Relaxed structures: Cs2PtCl3F3

In Cs2PtCl3F3, every Cl atom was replaced by H, Br or I. Each began in the structure of Cs2PtCl3F3, and the atoms and the lattice relaxed within its symmetry.

Cs2PtCl3F3 (Fmm2), relaxed in optB88-vdW (CP2K):
{"group": "Fmm2", "cell": {"a": 8.94, "b": 10.258, "c": 9.822}, "sites": [["Cl", "4a", 0, 0, 0.2318], ["Cl", "8d", 0.237, 0, 0.4979], ["Cs", "8b", 0.25, 0.25, 0.2492], ["F", "4a", 0, 0, 0.7913], ["F", "8c", 0, 0.1947, 0.9932], ["Pt", "4a", 0, 0, 0.9962]]}

Cs2PtH3F3 (Fmm2), relaxed in PBEsol (our DFT code):
{"group": "Fmm2", "cell": {"a": 8.428, "b": 9.142, "c": 8.802}, "sites": [["Cs", "8b", 0.25, 0.25, 0.252], ["F", "4a", 0, 0, 0.7711], ["F", "8c", 0, 0.2171, 0.0041], ["H", "4a", 0, 0, 0.185], ["H", "8d", 0.1967, 0, 0.0113], ["Pt", "4a", 0, 0, 0.009]]}

Cs2PtH3F3 (Fmm2), relaxed in optB88-vdW (CP2K):
{"group": "Fmm2", "cell": {"a": 8.369, "b": 9.194, "c": 8.893}, "sites": [["Cs", "8b", 0.25, 0.25, 0.2535], ["F", "4a", 0, 0, 0.7698], ["F", "8c", 0, 0.2199, 0.0047], ["H", "4a", 0, 0, 0.1843], ["H", "8d", 0.1984, 0, 0.0103], ["Pt", "4a", 0, 0, 0.009]]}

Cs2PtBr3F3 (Fmm2), unstable to distortion according to a learned potential, relaxed in PBEsol (our DFT code):
{"group": "Fmm2", "cell": {"a": 9.511, "b": 10.521, "c": 10.216}, "sites": [["Br", "4a", 0, 0, 0.2305], ["Br", "8d", 0.242, 0, 0.4962], ["Cs", "8b", 0.25, 0.25, 0.2519], ["F", "4a", 0, 0, 0.7995], ["F", "8c", 0, 0.1867, 0.9899], ["Pt", "4a", 0, 0, 0.9941]]}

Cs2PtBr3F3 (Fmm2), unstable to distortion according to a learned potential, relaxed in optB88-vdW (CP2K):
{"group": "Fmm2", "cell": {"a": 9.079, "b": 10.574, "c": 10.412}, "sites": [["Br", "4a", 0, 0, 0.2271], ["Br", "8d", 0.2224, 0, 0.5003], ["Cs", "8b", 0.25, 0.25, 0.2562], ["F", "4a", 0, 0, 0.796], ["F", "8c", 0, 0.1893, 0.9865], ["Pt", "4a", 0, 0, 0.9909]]}

Cs2PtI3F3 (Fmm2), unstable to distortion according to a learned potential, relaxed in PBEsol (our DFT code):
{"group": "Fmm2", "cell": {"a": 8.896, "b": 11.276, "c": 11.672}, "sites": [["Cs", "8b", 0.25, 0.25, 0.2091], ["F", "4a", 0, 0, 0.1933], ["F", "8c", 0, 0.1746, 0.0289], ["I", "4a", 0, 0, 0.7988], ["I", "8d", 0.1997, 0, 0.5057], ["Pt", "4a", 0, 0, 0.0205]]}

Cs2PtI3F3 (Fmm2), unstable to distortion according to a learned potential, relaxed in optB88-vdW (CP2K):
{"group": "Fmm2", "cell": {"a": 9.229, "b": 11.07, "c": 11.485}, "sites": [["Cs", "8b", 0.25, 0.25, 0.2214], ["F", "4a", 0, 0, 0.1985], ["F", "8c", 0, 0.181, 0.0272], ["I", "4a", 0, 0, 0.7892], ["I", "8d", 0.2025, 0, 0.4978], ["Pt", "4a", 0, 0, 0.0196]]}

Cs2PtBr3F3 (Fmm2), held on the lattice of Cs2PtCl3F3, relaxed in r2SCAN (our DFT code) (doubtful):
{"group": "Fmm2", "cell": {"a": 9.234, "b": 10.364, "c": 9.873}, "sites": [["Br", "4a", 0, 0, 0.2365], ["Br", "8d", 0.2332, 0, 0.4997], ["Cs", "8b", 0.25, 0.25, 0.2518], ["F", "4a", 0, 0, 0.7909], ["F", "8c", 0, 0.1898, 0.9885], ["Pt", "4a", 0, 0, 0.9927]]}

Cs2PtBr3F3 (Fmm2), held on the lattice of Cs2PtCl3F3, relaxed in PBEsol (our DFT code):
{"group": "Fmm2", "cell": {"a": 9.265, "b": 10.203, "c": 9.757}, "sites": [["Br", "4a", 0, 0, 0.2391], ["Br", "8d", 0.2357, 0, 0.4992], ["Cs", "8b", 0.25, 0.25, 0.251], ["F", "4a", 0, 0, 0.7889], ["F", "8c", 0, 0.1925, 0.9891], ["Pt", "4a", 0, 0, 0.9932]]}

Cs2PtBr3F3 (Fmm2), held on the lattice of Cs2PtCl3F3, relaxed in optB88-vdW (CP2K):
{"group": "Fmm2", "cell": {"a": 8.943, "b": 10.257, "c": 9.818}, "sites": [["Br", "4a", 0, 0, 0.2373], ["Br", "8d", 0.2195, 0, 0.5047], ["Cs", "8b", 0.25, 0.25, 0.254], ["F", "4a", 0, 0, 0.7824], ["F", "8c", 0, 0.1951, 0.9867], ["Pt", "4a", 0, 0, 0.9895]]}
